Computed properties of RhCoCuNi (C2)

This crystal was built from RhCo2Ni (Pmm2; itself made from Co by substitution) by replacing 50% of the Co by Cu in an ordered pattern, then rearranging the Co and Rh atoms into a pattern of space group C2.

Structure relaxed by PBE in a DFT program. Also run on that structure: r2SCAN. Relaxed separately: the machine-learned potential SevenNet-0.

Computing times, on virtual CPUs of a shared Intel Xeon (Granite Rapids) server
Method | k-points | One run
PBE | 6×6×6 | 3.1 min on 16 CPUs
r2SCAN | 6×6×6 | 6.3 min on 12 CPUs
SevenNet-0 | n/a | under 1 s on 1 CPU
One run is the wall time to compute the 16-atom cell from scratch, at fixed geometry with those k-points, plus any analysis of its bands, orbitals and charges, which differs between methods.

The spins were started parallel, and another order may lie lower. The k-mesh alone can make changes of about 3% in the density of states, so its trend here is hardly resolved.

data_RhCoCuNi
_symmetry_space_group_name_H-M 'C2'
_symmetry_Int_Tables_number 5
_cell_length_a 8.44
_cell_length_b 8.982
_cell_length_c 6.614
_cell_angle_alpha 90
_cell_angle_beta 129.1
_cell_angle_gamma 90
loop_
_atom_site_label
_atom_site_fract_x
_atom_site_fract_y
_atom_site_fract_z
Cu1 0 0.9242 0
Cu2 0.2497 0.4221 0.5059
Cu3 0 0.4203 0
Co1 0.1153 0.3273 0.7416
Rh1 0.3651 0.3296 0.2423
Ni1 0.2486 0.0788 0.0046
Ni2 0 0.5756 0.5
Ni3 0 0.0817 0.5
Co2 0.1148 0.172 0.2414
Rh2 0.1339 0.6693 0.258

Method | Formation energy (eV/atom) | Spin moment per atom (μB) | Volume per atom (Å³) | Bulk modulus (GPa)
PBE | 0.093 | 0.82 | 12.16 | n/a
SevenNet-0 | 0.097 | n/a | 12.10 | 204
r2SCAN | n/a | 0.94 | n/a | n/a

It has no band gap in PBE, and the states at the Fermi level are mainly Co d, Rh d and Ni d.

At 0 K, SevenNet-0 finds no imaginary vibration at the zone centre. In PBE another ordering, of space group Pmm2, lies 12 meV/atom lower.